Relaxed structures: GeSi2

One point defect at a time was put into GeSi2: Si vacancy (next to 2 Ge and 2 Si); Ge vacancy (site 1 of 2); Ge vacancy (site 2 of 2). The perfect cell has 48 atoms. Its lattice was held, and the atoms relaxed.

GeSi2 (P2/m), relaxed in r2SCAN:
{"group": "P2/m", "cell": {"a": 6.748, "b": 3.901, "c": 9.542, "beta": 90.01}, "sites": [["Ge", "2m", 0.3279, 0, 0.9599], ["Ge", "2n", 0.4998, 0.5, 0.3716], ["Si", "2m", 0.0001, 0, 0.376], ["Si", "2m", 0.3283, 0, 0.7088], ["Si", "2n", 0.1612, 0.5, 0.292], ["Si", "2n", 0.1616, 0.5, 0.0451]]}

GeSi2 (P2/m), relaxed in PBEsol:
{"group": "P2/m", "cell": {"a": 6.738, "b": 3.896, "c": 9.529, "beta": 90.0}, "sites": [["Ge", "2m", 0.3276, 0, 0.9601], ["Ge", "2n", 0.4998, 0.5, 0.3714], ["Si", "2m", 0.0001, 0, 0.3761], ["Si", "2m", 0.328, 0, 0.7089], ["Si", "2n", 0.1608, 0.5, 0.2922], ["Si", "2n", 0.1613, 0.5, 0.0454]]}

GeSi2 (P2/m), relaxed in r2SCAN+rVV10:
{"group": "P2/m", "cell": {"a": 6.733, "b": 3.892, "c": 9.522, "beta": 90.01}, "sites": [["Ge", "2m", 0.328, 0, 0.9599], ["Ge", "2n", 0.4998, 0.5, 0.3716], ["Si", "2m", 0.0001, 0, 0.376], ["Si", "2m", 0.3284, 0, 0.7088], ["Si", "2n", 0.1612, 0.5, 0.292], ["Si", "2n", 0.1617, 0.5, 0.0451]]}

A neutral Si vacancy (next to 2 Ge and 2 Si) in GeSi2 (P2/m), 48-atom cell, spin-polarized, relaxed in r2SCAN:
47
Lattice="6.7478 7.8012 -0.0006 6.7478 -7.8012 -0.0006 -6.747 0 -9.5418" pbc="T T T"
Ge -2.058 -3.971 -9.171
Ge -2.379 0.045 -9.183
Ge 4.69 0.07 -9.172
Ge -2.379 3.855 -9.183
Si 1.08 -1.925 -9.13
Si 1.076 1.95 -9.122
Si 1.08 5.826 -9.13
Si 4.513 -3.9 -6.785
Si 1.089 -1.942 -6.774
Si -2.235 -0.001 -6.784
Si 4.555 0.007 -6.773
Si 1.086 1.95 -6.767
Si 4.555 3.894 -6.773
Si 1.089 5.842 -6.774
Si 1.113 -5.851 -6.683
Ge 3.394 -5.851 -5.972
Si 0.017 -3.898 -5.954
Ge 3.372 -1.938 -6.007
Si -0.014 -0.002 -5.985
Si 6.765 -0.003 -5.955
Ge 3.377 1.95 -6.005
Si -0.014 3.903 -5.985
Ge 3.372 5.838 -6.007
Si 6.741 -3.895 -3.622
Si -0.007 -0.006 -3.621
Si 6.757 0.006 -3.576
Si 6.757 3.895 -3.576
Ge 3.416 -5.851 -3.49
Ge 3.375 -1.935 -3.541
Ge 3.353 1.95 -3.55
Ge 3.375 5.836 -3.541
Si 2.233 -3.898 -2.772
Si 5.658 -1.946 -2.783
Si 2.182 0.007 -2.763
Si 8.98 -0.003 -2.772
Si 5.646 1.95 -2.793
Si 2.182 3.894 -2.763
Si 5.658 5.847 -2.783
Si 5.734 -5.851 -2.749
Si 6.138 -5.851 -0.396
Ge 8.685 -4.056 -0.361
Si 5.617 -1.896 -0.424
Ge 9.046 0.029 -0.378
Ge 1.937 0.155 -0.36
Si 5.61 1.95 -0.433
Ge 9.046 3.872 -0.378
Si 5.617 5.796 -0.424

A neutral Si vacancy (next to 2 Ge and 2 Si) in GeSi2 (P2/m), 48-atom cell, spin-polarized, relaxed in PBEsol:
47
Lattice="6.7376 7.7928 -0.0002 6.7376 -7.7928 -0.0002 -6.7373 0 -9.5289" pbc="T T T"
Ge -2.022 -3.996 -9.172
Ge -2.415 0.046 -9.175
Ge 4.715 0.099 -9.172
Ge -2.415 3.85 -9.175
Si 1.076 -1.917 -9.119
Si 1.066 1.948 -9.109
Si 1.076 5.813 -9.119
Si 1.113 -5.845 -6.855
Si 4.503 -3.9 -6.773
Si 1.078 -1.939 -6.763
Si -2.234 0.003 -6.773
Si 4.554 0.003 -6.77
Si 1.083 1.948 -6.754
Si 4.554 3.894 -6.77
Si 1.078 5.835 -6.763
Ge 3.359 -5.845 -5.978
Si 0.032 -3.92 -5.978
Ge 3.361 -1.933 -5.995
Si -0.017 0 -5.969
Si 6.77 0.024 -5.978
Ge 3.375 1.948 -5.997
Si -0.017 3.896 -5.969
Ge 3.361 5.83 -5.995
Si 6.732 -3.898 -3.604
Si -0.005 0.001 -3.604
Si 6.755 0.016 -3.59
Si 6.755 3.88 -3.59
Ge 3.419 -5.845 -3.479
Ge 3.369 -1.924 -3.525
Ge 3.339 1.948 -3.532
Ge 3.369 5.82 -3.525
Si 2.229 -3.896 -2.768
Si 5.658 -1.939 -2.788
Si 8.966 -0.001 -2.768
Si 5.638 1.948 -2.794
Si 5.658 5.835 -2.788
Si 5.734 -5.845 -2.706
Si 2.173 0.01 -2.723
Si 2.173 3.887 -2.723
Si 5.604 -1.882 -0.426
Ge 9.049 0.032 -0.371
Si 5.59 1.948 -0.433
Ge 9.049 3.864 -0.371
Si 5.604 5.779 -0.426
Si 6.284 -5.845 -0.346
Ge 8.591 -4.117 -0.302
Ge 1.854 0.221 -0.302

A neutral Si vacancy (next to 2 Ge and 2 Si) in GeSi2 (P2/m), 48-atom cell, spin-polarized, relaxed in r2SCAN+rVV10:
47
Lattice="6.7333 7.785 -0.0005 6.7333 -7.785 -0.0005 -6.7326 0 -9.5215" pbc="T T T"
Ge -2.041 -3.972 -9.154
Ge -2.391 0.048 -9.164
Ge 4.692 0.08 -9.154
Ge -2.391 3.844 -9.164
Si 1.076 -1.916 -9.113
Si 1.072 1.946 -9.103
Si 1.076 5.808 -9.113
Si 4.499 -3.893 -6.771
Si 1.086 -1.937 -6.761
Si -2.234 0 -6.77
Si 4.545 0.007 -6.76
Si 1.084 1.946 -6.752
Si 4.545 3.886 -6.76
Si 1.086 5.829 -6.761
Si 1.11 -5.839 -6.694
Ge 3.383 -5.839 -5.956
Ge 3.362 -1.932 -5.993
Si -0.016 -0.002 -5.973
Ge 3.37 1.946 -5.992
Si -0.016 3.894 -5.973
Ge 3.362 5.825 -5.993
Si 0.019 -3.892 -5.945
Si 6.752 0 -5.946
Si 6.725 -3.887 -3.614
Si -0.008 -0.005 -3.614
Si 6.745 0.007 -3.57
Si 6.745 3.885 -3.57
Ge 3.415 -5.839 -3.477
Ge 3.368 -1.929 -3.533
Ge 3.344 1.946 -3.542
Ge 3.368 5.822 -3.533
Si 2.23 -3.891 -2.765
Si 5.646 -1.941 -2.778
Si 2.176 0.007 -2.755
Si 8.963 -0.002 -2.765
Si 5.632 1.946 -2.788
Si 2.176 3.886 -2.755
Si 5.646 5.833 -2.778
Si 5.729 -5.839 -2.731
Si 6.186 -5.839 -0.38
Ge 8.643 -4.058 -0.355
Si 5.599 -1.887 -0.422
Ge 9.036 0.032 -0.376
Ge 1.909 0.165 -0.355
Si 5.592 1.946 -0.433
Ge 9.036 3.861 -0.376
Si 5.599 5.779 -0.422

A neutral Ge vacancy (site 1 of 2) in GeSi2 (P2/m), 48-atom cell, relaxed in r2SCAN:
47
Lattice="6.7478 7.8012 -0.0006 6.7478 -7.8012 -0.0006 -6.747 0 -9.5418" pbc="T T T"
Ge -2.184 -3.889 -9.157
Si 1.185 -1.79 -9.189
Ge -2.203 0 -9.169
Ge 4.305 0 -9.207
Si 1.185 1.79 -9.189
Ge -2.184 3.889 -9.157
Si 1.068 -5.844 -9.104
Si 1.068 5.844 -9.104
Si 4.538 -3.907 -6.754
Si 1.115 -1.916 -6.817
Si -2.207 0 -6.76
Si 4.532 0 -6.805
Si 1.115 1.916 -6.817
Si 4.538 3.907 -6.754
Si 1.088 -5.845 -6.748
Si 1.088 5.845 -6.748
Ge 3.37 -5.864 -5.978
Si 0.015 -3.874 -5.976
Ge 3.381 -1.941 -5.999
Si 0.015 0 -5.956
Si 6.751 0 -5.961
Ge 3.381 1.941 -5.999
Si 0.015 3.874 -5.976
Ge 3.37 5.864 -5.978
Si 6.748 -3.914 -3.596
Si -0.007 0 -3.584
Si 6.742 0 -3.569
Si 6.748 3.914 -3.596
Ge 3.356 -5.873 -3.491
Ge 3.37 -1.953 -3.546
Ge 3.37 1.953 -3.546
Ge 3.356 5.873 -3.491
Si 5.656 -5.855 -2.768
Si 2.21 -3.898 -2.769
Si 5.655 -1.957 -2.795
Si 2.211 0 -2.777
Si 5.655 1.957 -2.795
Si 2.21 3.898 -2.769
Si 5.656 5.855 -2.768
Si 8.917 0 -2.675
Si 5.619 -5.893 -0.408
Ge 8.962 -3.849 -0.374
Si 5.718 -1.929 -0.436
Ge 2.214 0 -0.378
Si 5.718 1.929 -0.436
Ge 8.962 3.849 -0.374
Si 5.619 5.893 -0.408

A neutral Ge vacancy (site 1 of 2) in GeSi2 (P2/m), 48-atom cell, relaxed in PBEsol:
47
Lattice="6.7376 7.7928 -0.0002 6.7376 -7.7928 -0.0002 -6.7373 0 -9.5289" pbc="T T T"
Si 1.265 -1.699 -9.255
Si 1.265 1.699 -9.255
Ge -2.182 0 -9.169
Ge 4.177 0 -9.224
Si 1.051 -5.844 -9.083
Ge -2.175 -3.87 -9.143
Ge -2.175 3.87 -9.143
Si 1.051 5.844 -9.083
Si 1.125 -1.899 -6.86
Si 1.125 1.899 -6.86
Si -2.198 0 -6.755
Si 4.536 0 -6.81
Si 1.086 -5.839 -6.73
Si 4.53 -3.913 -6.735
Si 4.53 3.913 -6.735
Si 1.086 5.839 -6.73
Si 0.024 -3.852 -5.987
Ge 3.377 -1.935 -6.003
Si 0.027 0 -5.963
Ge 3.377 1.935 -6.003
Si 0.024 3.852 -5.987
Ge 3.361 -5.871 -5.94
Si 6.747 0 -5.936
Ge 3.361 5.871 -5.94
Si 6.735 -3.919 -3.603
Si -0.016 0 -3.585
Si 6.735 3.919 -3.603
Ge 3.361 -1.951 -3.548
Si 6.752 0 -3.542
Ge 3.361 1.951 -3.548
Ge 3.321 -5.903 -3.441
Ge 3.321 5.903 -3.441
Si 5.636 -5.849 -2.759
Si 2.2 -3.893 -2.765
Si 5.646 -1.957 -2.802
Si 2.199 0 -2.777
Si 5.646 1.957 -2.802
Si 2.2 3.893 -2.765
Si 5.636 5.849 -2.759
Si 8.867 0 -2.446
Si 5.587 -5.904 -0.398
Ge 8.941 -3.851 -0.37
Si 5.749 -1.926 -0.445
Ge 2.213 0 -0.378
Si 5.749 1.926 -0.445
Ge 8.941 3.851 -0.37
Si 5.587 5.904 -0.398

A neutral Ge vacancy (site 1 of 2) in GeSi2 (P2/m), 48-atom cell, relaxed in r2SCAN+rVV10:
47
Lattice="6.7333 7.785 -0.0005 6.7333 -7.785 -0.0005 -6.7326 0 -9.5215" pbc="T T T"
Si 1.204 -1.767 -9.19
Ge -2.195 0 -9.151
Ge 4.268 0 -9.193
Si 1.204 1.767 -9.19
Si 1.063 -5.834 -9.083
Ge -2.178 -3.876 -9.136
Ge -2.178 3.876 -9.136
Si 1.063 5.834 -9.083
Si 1.117 -1.907 -6.815
Si 4.524 0 -6.793
Si 1.117 1.907 -6.815
Si 1.087 -5.833 -6.732
Si 4.527 -3.902 -6.737
Si -2.202 0 -6.746
Si 4.527 3.902 -6.737
Si 1.087 5.833 -6.732
Ge 3.361 -5.855 -5.956
Si 0.018 -3.861 -5.969
Ge 3.375 -1.937 -5.988
Ge 3.375 1.937 -5.988
Si 0.018 3.861 -5.969
Ge 3.361 5.855 -5.956
Si 0.018 0 -5.947
Si 6.738 0 -5.945
Si 6.733 -3.909 -3.592
Si -0.009 0 -3.577
Si 6.73 0 -3.557
Si 6.733 3.909 -3.592
Ge 3.341 -5.869 -3.472
Ge 3.362 -1.948 -3.541
Ge 3.362 1.948 -3.541
Ge 3.341 5.869 -3.472
Si 5.639 -5.843 -2.76
Si 2.204 -3.888 -2.764
Si 5.64 -1.954 -2.793
Si 2.206 0 -2.772
Si 5.64 1.954 -2.793
Si 2.204 3.888 -2.764
Si 5.639 5.843 -2.76
Si 8.888 0 -2.615
Si 5.6 -5.884 -0.404
Ge 8.943 -3.844 -0.374
Si 5.714 -1.924 -0.437
Ge 2.211 0 -0.378
Si 5.714 1.924 -0.437
Ge 8.943 3.844 -0.374
Si 5.6 5.884 -0.404

A neutral Ge vacancy (site 2 of 2) in GeSi2 (P2/m), 48-atom cell, relaxed in r2SCAN:
47
Lattice="6.7478 7.8012 -0.0006 6.7478 -7.8012 -0.0006 -6.747 0 -9.5418" pbc="T T T"
Ge -2.21 -3.891 -9.158
Ge 4.538 -0.01 -9.159
Si 1.102 -5.851 -9.091
Si 1.095 -1.945 -9.117
Ge -2.22 0.04 -9.105
Si 1.093 1.95 -9.11
Ge -2.22 3.861 -9.105
Si 1.095 5.845 -9.117
Si 1.102 -5.851 -6.754
Si 1.072 -1.948 -6.758
Si 4.532 -0.043 -6.766
Si 4.532 3.943 -6.766
Si 1.072 5.849 -6.758
Si 4.484 -4.156 -6.699
Si -2.264 0.255 -6.698
Si 1.1 1.95 -6.743
Si 0.004 -3.91 -5.965
Ge 3.376 -2.073 -6.007
Si 6.752 0.01 -5.966
Ge 3.384 1.95 -6.002
Ge 3.376 5.974 -6.007
Si -0.023 0.022 -5.947
Si -0.023 3.879 -5.947
Ge 3.412 -5.851 -3.671
Si 6.755 -3.896 -3.576
Ge 3.378 -1.96 -3.556
Si 0.007 -0.004 -3.575
Si 6.752 -0.001 -3.597
Si 6.752 3.901 -3.597
Ge 3.378 5.86 -3.556
Ge 3.38 1.95 -3.549
Si 5.656 -5.851 -2.807
Si 2.234 -3.927 -2.821
Si 5.656 -1.941 -2.776
Si 2.224 -0.005 -2.782
Si 8.981 0.027 -2.821
Si 5.668 1.95 -2.799
Si 2.224 3.906 -2.782
Si 5.656 5.841 -2.776
Si 5.648 -5.851 -0.424
Ge 8.967 -3.903 -0.383
Si 5.653 -1.929 -0.407
Ge 2.219 0.003 -0.382
Ge 8.969 0.013 -0.4
Si 5.661 1.95 -0.445
Ge 8.969 3.888 -0.4
Si 5.653 5.83 -0.407

A neutral Ge vacancy (site 2 of 2) in GeSi2 (P2/m), 48-atom cell, relaxed in PBEsol:
47
Lattice="6.7376 7.7928 -0.0002 6.7376 -7.7928 -0.0002 -6.7373 0 -9.5289" pbc="T T T"
Si 1.098 -5.845 -9.059
Ge -2.206 -3.885 -9.147
Si 1.095 -1.938 -9.106
Ge 4.532 -0.011 -9.147
Ge -2.221 0.057 -9.06
Si 1.085 1.948 -9.088
Ge -2.221 3.84 -9.06
Si 1.095 5.834 -9.106
Si 4.533 -0.066 -6.754
Si 4.533 3.962 -6.754
Si 1.222 -5.845 -6.702
Si 1.063 -1.939 -6.746
Si 1.099 1.948 -6.719
Si 1.063 5.835 -6.746
Si 4.428 -4.334 -6.643
Si -2.31 0.437 -6.643
Si 0.022 -3.922 -5.971
Ge 3.378 -2.125 -6.01
Si 6.76 0.026 -5.972
Ge 3.388 1.948 -5.996
Ge 3.378 6.022 -6.01
Si -0.048 0.032 -5.934
Si -0.048 3.865 -5.934
Ge 3.405 -5.845 -3.813
Si 6.738 -3.894 -3.563
Ge 3.37 -1.968 -3.556
Si 0 -0.002 -3.563
Si 6.744 -0.005 -3.602
Si 6.744 3.901 -3.602
Ge 3.37 5.864 -3.556
Ge 3.375 1.948 -3.543
Si 5.625 -5.845 -2.808
Si 2.236 -3.947 -2.835
Si 5.644 -1.933 -2.764
Si 2.218 -0.008 -2.78
Si 8.974 0.05 -2.836
Si 5.665 1.948 -2.806
Si 2.218 3.905 -2.78
Si 5.644 5.829 -2.764
Si 5.651 1.948 -0.451
Si 5.644 -5.845 -0.424
Ge 8.954 -3.903 -0.378
Si 5.641 -1.913 -0.392
Ge 2.216 0.007 -0.378
Ge 8.955 0.023 -0.411
Ge 8.955 3.874 -0.411
Si 5.641 5.809 -0.392

A neutral Ge vacancy (site 2 of 2) in GeSi2 (P2/m), 48-atom cell, relaxed in r2SCAN+rVV10:
47
Lattice="6.7333 7.785 -0.0005 6.7333 -7.785 -0.0005 -6.7326 0 -9.5215" pbc="T T T"
Si 1.102 -5.839 -9.07
Ge -2.205 -3.882 -9.138
Si 1.094 -1.939 -9.099
Ge -2.217 0.044 -9.079
Ge 4.528 -0.01 -9.139
Si 1.091 1.946 -9.089
Ge -2.217 3.849 -9.079
Si 1.094 5.832 -9.099
Si 4.522 -0.049 -6.751
Si 4.522 3.941 -6.751
Si 1.125 -5.839 -6.732
Si 4.461 -4.186 -6.675
Si 1.068 -1.942 -6.743
Si -2.273 0.294 -6.674
Si 1.099 1.946 -6.725
Si 1.068 5.834 -6.743
Si 0.008 -3.904 -5.955
Ge 3.369 -2.082 -5.996
Si 6.741 0.012 -5.956
Ge 3.379 1.946 -5.989
Ge 3.369 5.975 -5.996
Si -0.029 0.024 -5.933
Si -0.029 3.868 -5.933
Ge 3.405 -5.839 -3.694
Si 6.739 -3.888 -3.566
Si 0.006 -0.005 -3.565
Si 6.738 -0.002 -3.591
Si 6.738 3.894 -3.591
Ge 3.37 -1.958 -3.55
Ge 3.372 1.946 -3.542
Ge 3.37 5.85 -3.55
Si 5.639 -5.839 -2.801
Si 2.232 -3.924 -2.819
Si 5.642 -1.935 -2.767
Si 2.22 -0.006 -2.777
Si 8.965 0.032 -2.819
Si 5.656 1.946 -2.796
Si 2.22 3.898 -2.777
Si 5.642 5.827 -2.767
Si 5.636 -5.839 -0.422
Ge 8.949 -3.895 -0.382
Si 5.639 -1.922 -0.402
Ge 2.216 0.003 -0.382
Ge 8.951 0.015 -0.402
Si 5.648 1.946 -0.446
Ge 8.951 3.877 -0.402
Si 5.639 5.814 -0.402
